TiRhCl6 (C2)

TiRhCl6 was built from RhCl3 (C2/m) by replacing 50% of the Rh by Ti in an ordered pattern.

How was it computed?
PBE+D3(BJ): plane-wave DFT (GPAW), gave the structure

Computing times, on virtual CPUs of a shared server
Method | k-points | One run
PBE+D3(BJ) (GPAW) | 8×8×7 | 5.2 min on 8 CPUs
One run is the wall time to compute the 8-atom cell from scratch, at fixed geometry with those k-points, plus any analysis of its bands, orbitals and charges, which differs between methods.

The spins were started parallel, and another order may lie lower.

What does the calculation predict?
Band gap (eV): PBE+D3(BJ) gives 0.07
Formation energy (eV/atom): PBE+D3(BJ) gives −1.211
Spin moment per atom (μB): PBE+D3(BJ) gives 0.12
Volume per atom (Å³): PBE+D3(BJ) gives 22.02

The PBE+D3(BJ) gap is so narrow that the bands may be crossed or inverted.

What is known of its stability?
Its PBE+D3(BJ) energy of mixing from RhCl3 and TiCl3 in the C2/m structure is +15 meV/atom.

Where are the atoms?
The crystal is monoclinic (C2). Its primitive cell in POSCAR format:
TiRhCl6
1.0
2.9897 -5.0668 0.0279
2.9897 5.0668 0.0279
-1.8988 0 5.797
Cl Ti Rh
6 1 1
Direct
0.924 0.5803 0.2314
0.4197 0.076 0.7686
0.7571 0.7505 0.7412
0.2495 0.2429 0.2588
0.5729 0.9139 0.2247
0.0861 0.4271 0.7753
0.148 0.852 0
0.8427 0.1573 0

Ti has 6 Cl at 2.32 to 2.48 Å; Rh has 6 Cl at 2.35 to 2.44 Å.